Relaxed structures: NbW3Se5Te3

A uniaxial stress strained NbW3Se5Te3 along [0001]. Positive strain is tensile. Indices refer to the conventional cell of the ordered crystal (P3m1). The atoms and the rest of the lattice relaxed, so that the only stress is the imposed one.

NbW3Se5Te3 (P3m1), relaxed in r2SCAN+rVV10:
{"group": "P3m1", "cell": {"a": 3.424, "c": 26.957}, "sites": [["Nb", "1b", "1/3", "2/3", 0.1133], ["Se", "1b", "1/3", "2/3", 0.4449], ["Se", "1b", "1/3", "2/3", 0.8157], ["Se", "1b", "1/3", "2/3", 0.9361], ["Se", "1c", "2/3", "1/3", 0.0525], ["Se", "1c", "2/3", "1/3", 0.5621], ["Te", "1b", "1/3", "2/3", 0.3164], ["Te", "1c", "2/3", "1/3", 0.1855], ["Te", "1c", "2/3", "1/3", 0.6905], ["W", "1b", "1/3", "2/3", 0.6216], ["W", "1c", "2/3", "1/3", 0.3854], ["W", "1c", "2/3", "1/3", 0.8759]]}

NbW3Se5Te3 (P3m1), relaxed in rVV10:
{"group": "P3m1", "cell": {"a": 3.477, "c": 27.083}, "sites": [["Nb", "1b", "1/3", "2/3", 0.1132], ["Se", "1b", "1/3", "2/3", 0.446], ["Se", "1b", "1/3", "2/3", 0.8146], ["Se", "1b", "1/3", "2/3", 0.9367], ["Se", "1c", "2/3", "1/3", 0.0516], ["Se", "1c", "2/3", "1/3", 0.5614], ["Te", "1b", "1/3", "2/3", 0.3157], ["Te", "1c", "2/3", "1/3", 0.1862], ["Te", "1c", "2/3", "1/3", 0.6915], ["W", "1b", "1/3", "2/3", 0.6217], ["W", "1c", "2/3", "1/3", 0.3857], ["W", "1c", "2/3", "1/3", 0.8757]]}

NbW3Se5Te3 (P3m1), -3% uniaxial strain along [0001], relaxed in r2SCAN+rVV10:
{"group": "P3m1", "cell": {"a": 3.432, "c": 26.145}, "sites": [["Nb", "1b", "1/3", "2/3", 0.1137], ["Se", "1b", "1/3", "2/3", 0.4464], ["Se", "1b", "1/3", "2/3", 0.8137], ["Se", "1b", "1/3", "2/3", 0.9373], ["Se", "1c", "2/3", "1/3", 0.0513], ["Se", "1c", "2/3", "1/3", 0.5606], ["Te", "1b", "1/3", "2/3", 0.3146], ["Te", "1c", "2/3", "1/3", 0.1876], ["Te", "1c", "2/3", "1/3", 0.6923], ["W", "1b", "1/3", "2/3", 0.6216], ["W", "1c", "2/3", "1/3", 0.3854], ["W", "1c", "2/3", "1/3", 0.8755]]}

NbW3Se5Te3 (P3m1), -3% uniaxial strain along [0001], relaxed in rVV10:
{"group": "P3m1", "cell": {"a": 3.487, "c": 26.263}, "sites": [["Nb", "1b", "1/3", "2/3", 0.1135], ["Se", "1b", "1/3", "2/3", 0.4472], ["Se", "1b", "1/3", "2/3", 0.8129], ["Se", "1b", "1/3", "2/3", 0.938], ["Se", "1c", "2/3", "1/3", 0.0505], ["Se", "1c", "2/3", "1/3", 0.5599], ["Te", "1b", "1/3", "2/3", 0.3138], ["Te", "1c", "2/3", "1/3", 0.1882], ["Te", "1c", "2/3", "1/3", 0.6932], ["W", "1b", "1/3", "2/3", 0.6217], ["W", "1c", "2/3", "1/3", 0.3855], ["W", "1c", "2/3", "1/3", 0.8754]]}

NbW3Se5Te3 (P3m1), -1.5% uniaxial strain along [0001], relaxed in r2SCAN+rVV10:
{"group": "P3m1", "cell": {"a": 3.428, "c": 26.549}, "sites": [["Nb", "1b", "1/3", "2/3", 0.1135], ["Se", "1b", "1/3", "2/3", 0.4456], ["Se", "1b", "1/3", "2/3", 0.8147], ["Se", "1b", "1/3", "2/3", 0.9367], ["Se", "1c", "2/3", "1/3", 0.0519], ["Se", "1c", "2/3", "1/3", 0.5613], ["Te", "1b", "1/3", "2/3", 0.3155], ["Te", "1c", "2/3", "1/3", 0.1866], ["Te", "1c", "2/3", "1/3", 0.6914], ["W", "1b", "1/3", "2/3", 0.6216], ["W", "1c", "2/3", "1/3", 0.3854], ["W", "1c", "2/3", "1/3", 0.8757]]}

NbW3Se5Te3 (P3m1), -1.5% uniaxial strain along [0001], relaxed in rVV10:
{"group": "P3m1", "cell": {"a": 3.482, "c": 26.669}, "sites": [["Nb", "1b", "1/3", "2/3", 0.1134], ["Se", "1b", "1/3", "2/3", 0.4466], ["Se", "1b", "1/3", "2/3", 0.8137], ["Se", "1b", "1/3", "2/3", 0.9374], ["Se", "1c", "2/3", "1/3", 0.051], ["Se", "1c", "2/3", "1/3", 0.5606], ["Te", "1b", "1/3", "2/3", 0.3148], ["Te", "1c", "2/3", "1/3", 0.1872], ["Te", "1c", "2/3", "1/3", 0.6924], ["W", "1b", "1/3", "2/3", 0.6217], ["W", "1c", "2/3", "1/3", 0.3856], ["W", "1c", "2/3", "1/3", 0.8755]]}

NbW3Se5Te3 (P3m1), +1.5% uniaxial strain along [0001], relaxed in r2SCAN+rVV10:
{"group": "P3m1", "cell": {"a": 3.422, "c": 27.358}, "sites": [["Nb", "1b", "1/3", "2/3", 0.1131], ["Se", "1b", "1/3", "2/3", 0.4441], ["Se", "1b", "1/3", "2/3", 0.8167], ["Se", "1b", "1/3", "2/3", 0.9356], ["Se", "1c", "2/3", "1/3", 0.053], ["Se", "1c", "2/3", "1/3", 0.5629], ["Te", "1b", "1/3", "2/3", 0.3173], ["Te", "1c", "2/3", "1/3", 0.1844], ["Te", "1c", "2/3", "1/3", 0.6896], ["W", "1b", "1/3", "2/3", 0.6216], ["W", "1c", "2/3", "1/3", 0.3854], ["W", "1c", "2/3", "1/3", 0.8762]]}

NbW3Se5Te3 (P3m1), +1.5% uniaxial strain along [0001], relaxed in rVV10:
{"group": "P3m1", "cell": {"a": 3.473, "c": 27.481}, "sites": [["Nb", "1b", "1/3", "2/3", 0.113], ["Se", "1b", "1/3", "2/3", 0.4453], ["Se", "1b", "1/3", "2/3", 0.8156], ["Se", "1b", "1/3", "2/3", 0.9362], ["Se", "1c", "2/3", "1/3", 0.0521], ["Se", "1c", "2/3", "1/3", 0.5621], ["Te", "1b", "1/3", "2/3", 0.3166], ["Te", "1c", "2/3", "1/3", 0.1852], ["Te", "1c", "2/3", "1/3", 0.6907], ["W", "1b", "1/3", "2/3", 0.6217], ["W", "1c", "2/3", "1/3", 0.3857], ["W", "1c", "2/3", "1/3", 0.8759]]}

NbW3Se5Te3 (P3m1), +3% uniaxial strain along [0001], relaxed in r2SCAN+rVV10:
{"group": "P3m1", "cell": {"a": 3.42, "c": 27.762}, "sites": [["Nb", "1b", "1/3", "2/3", 0.1128], ["Se", "1b", "1/3", "2/3", 0.4433], ["Se", "1b", "1/3", "2/3", 0.8179], ["Se", "1b", "1/3", "2/3", 0.9352], ["Se", "1c", "2/3", "1/3", 0.0535], ["Se", "1c", "2/3", "1/3", 0.5636], ["Te", "1b", "1/3", "2/3", 0.3182], ["Te", "1c", "2/3", "1/3", 0.1832], ["Te", "1c", "2/3", "1/3", 0.6887], ["W", "1b", "1/3", "2/3", 0.6216], ["W", "1c", "2/3", "1/3", 0.3853], ["W", "1c", "2/3", "1/3", 0.8765]]}

NbW3Se5Te3 (P3m1), +3% uniaxial strain along [0001], relaxed in rVV10:
{"group": "P3m1", "cell": {"a": 3.47, "c": 27.887}, "sites": [["Nb", "1b", "1/3", "2/3", 0.1128], ["Se", "1b", "1/3", "2/3", 0.4446], ["Se", "1b", "1/3", "2/3", 0.8166], ["Se", "1b", "1/3", "2/3", 0.9356], ["Se", "1c", "2/3", "1/3", 0.0526], ["Se", "1c", "2/3", "1/3", 0.5628], ["Te", "1b", "1/3", "2/3", 0.3176], ["Te", "1c", "2/3", "1/3", 0.1841], ["Te", "1c", "2/3", "1/3", 0.6898], ["W", "1b", "1/3", "2/3", 0.6217], ["W", "1c", "2/3", "1/3", 0.3857], ["W", "1c", "2/3", "1/3", 0.8761]]}

NbW3Se5Te3 (P3m1), +3% uniaxial strain along [0001], other dimensions held, relaxed in r2SCAN+rVV10:
{"group": "P3m1", "cell": {"a": 3.424, "c": 27.762}, "sites": [["Nb", "1b", "1/3", "2/3", 0.1128], ["Se", "1b", "1/3", "2/3", 0.4433], ["Se", "1b", "1/3", "2/3", 0.8179], ["Se", "1b", "1/3", "2/3", 0.9351], ["Se", "1c", "2/3", "1/3", 0.0536], ["Se", "1c", "2/3", "1/3", 0.5637], ["Te", "1b", "1/3", "2/3", 0.3183], ["Te", "1c", "2/3", "1/3", 0.1831], ["Te", "1c", "2/3", "1/3", 0.6886], ["W", "1b", "1/3", "2/3", 0.6216], ["W", "1c", "2/3", "1/3", 0.3854], ["W", "1c", "2/3", "1/3", 0.8765]]}

NbW3Se5Te3 (P3m1), +3% uniaxial strain along [0001], other dimensions held, relaxed in rVV10:
{"group": "P3m1", "cell": {"a": 3.477, "c": 27.887}, "sites": [["Nb", "1b", "1/3", "2/3", 0.1128], ["Se", "1b", "1/3", "2/3", 0.4445], ["Se", "1b", "1/3", "2/3", 0.8167], ["Se", "1b", "1/3", "2/3", 0.9355], ["Se", "1c", "2/3", "1/3", 0.0528], ["Se", "1c", "2/3", "1/3", 0.5629], ["Te", "1b", "1/3", "2/3", 0.3176], ["Te", "1c", "2/3", "1/3", 0.184], ["Te", "1c", "2/3", "1/3", 0.6897], ["W", "1b", "1/3", "2/3", 0.6217], ["W", "1c", "2/3", "1/3", 0.3857], ["W", "1c", "2/3", "1/3", 0.8761]]}
